Relaxed structures: Sm2O2S

In Sm2O2S, a fraction x of the S atoms was replaced by Te. Every composition used one cell of 15 atoms with 3 of these sites, and the atoms and the lattice relaxed.

Sm2O2S (P-3m1), spin-polarized, relaxed in PBEsol (VASP):
{"group": "P-3m1", "cell": {"a": 3.848, "c": 6.612}, "sites": [["O", "2d", "1/3", "2/3", 0.3706], ["S", "1a", 0, 0, 0], ["Sm", "2d", "1/3", "2/3", 0.72]]}
